NiPd3InBi (P3m1)

NiPd3InBi was derived from NiCu3InBi (P3m1; itself made from Cu2In by substitution) by replacing Cu by Pd.

VASP relaxed the cell in r2SCAN, with PBE PAW potentials (Ni, Pd, In_d, Bi_d), a 500 eV cutoff, Gaussian smearing of 0.1 eV. A copy was also relaxed with PBEsol (GPAW) and the machine-learned potential PET-OMat-S.

Computing times, on virtual CPUs of a shared Intel Xeon server
Method | k-points | One run
r2SCAN (VASP) | 10×10×6 | not given
r2SCAN (GPAW) | 10×10×6 | 3.1 min on 8 CPUs
PBEsol (GPAW) | 10×10×6 | 2 min on 4 CPUs
PET-OMat-S | n/a | under 1 s on 1 CPU
One run is the wall time to compute the 6-atom cell from scratch, at fixed geometry with those k-points, plus any analysis of its bands, orbitals and charges, which differs between methods.

The cell's proportions changed by 29% as it relaxed. A machine-learned potential finds that this structure, once disturbed, distorts and gains at least 20 meV per atom. The properties listed below are for a state with no moment on Ni. The density of states is a broadened average over interpolated bands, and can be 20% or more from the value at the Fermi level itself.

The crystal is trigonal (P3m1). Its primitive cell in fractional coordinates:
a, b, c = 4.58, 4.58, 5.606 Å; α, β, γ = 90°, 90°, 120°
Ni 0 0 0.5001
Pd 0 0 0.984
Pd 0.6667 0.3333 0.2108
Pd 0.3333 0.6667 0.7904
In 0.6667 0.3333 0.7175
Bi 0.3333 0.6667 0.2972

Property | r2SCAN | PBEsol | PET-OMat-S
Formation energy (eV/atom) | −0.186 | −0.212 | −0.191
Volume per atom (Å³) | 16.98 | 16.54 | 17.36
Density of states at E_F (states/eV per atom) | 0.57 | 0.58 | n/a

It has no band gap in r2SCAN, and the states at the Fermi level are mainly Ni d and Pd d.

At 0 K, PET-OMat-S finds almost no stiffness against one strain.